Relaxed structures: Hf2ZrNbO8

In Hf2ZrNbO8, every Nb atom was replaced by Si, Ge, Sn or Ta. Each began in the structure of Hf2ZrNbO8, and the atoms and the lattice relaxed within its symmetry.

Hf2ZrSiO8 (Pmm2), unstable to distortion according to a learned potential, relaxed in PBEsol (GPAW):
{"group": "Pmm2", "cell": {"a": 3.453, "b": 3.485, "c": 10.475}, "sites": [["Hf", "1a", 0, 0, 0.5003], ["Hf", "1d", 0.5, 0.5, 0.2464], ["O", "1b", 0, 0.5, 0.0776], ["O", "1b", 0, 0.5, 0.3447], ["O", "1b", 0, 0.5, 0.5974], ["O", "1b", 0, 0.5, 0.8476], ["O", "1c", 0.5, 0, 0.1513], ["O", "1c", 0.5, 0, 0.4005], ["O", "1c", 0.5, 0, 0.6554], ["O", "1c", 0.5, 0, 0.9237], ["Si", "1a", 0, 0, 0.002], ["Zr", "1d", 0.5, 0.5, 0.7529]]}

Hf2ZrGeO8 (Pmm2), unstable to distortion according to a learned potential, relaxed in PBEsol (GPAW):
{"group": "Pmm2", "cell": {"a": 3.5, "b": 3.523, "c": 10.471}, "sites": [["Ge", "1a", 0, 0, 0.0015], ["Hf", "1a", 0, 0, 0.5002], ["Hf", "1d", 0.5, 0.5, 0.2487], ["O", "1b", 0, 0.5, 0.0856], ["O", "1b", 0, 0.5, 0.346], ["O", "1b", 0, 0.5, 0.5967], ["O", "1b", 0, 0.5, 0.8453], ["O", "1c", 0.5, 0, 0.1539], ["O", "1c", 0.5, 0, 0.4017], ["O", "1c", 0.5, 0, 0.654], ["O", "1c", 0.5, 0, 0.9156], ["Zr", "1d", 0.5, 0.5, 0.7508]]}

Hf2ZrGeO8 (Pmm2), held on the lattice of Hf2ZrNbO8, relaxed in PBEsol (GPAW):
{"group": "Pmm2", "cell": {"a": 3.561, "b": 3.561, "c": 10.192}, "sites": [["Ge", "1a", 0, 0, 0.9994], ["Hf", "1a", 0, 0, 0.5], ["Hf", "1d", 0.5, 0.5, 0.7514], ["O", "1b", 0, 0.5, 0.0878], ["O", "1b", 0, 0.5, 0.3471], ["O", "1b", 0, 0.5, 0.5992], ["O", "1b", 0, 0.5, 0.8478], ["O", "1c", 0.5, 0, 0.1527], ["O", "1c", 0.5, 0, 0.4015], ["O", "1c", 0.5, 0, 0.653], ["O", "1c", 0.5, 0, 0.9115], ["Zr", "1d", 0.5, 0.5, 0.2485]]}
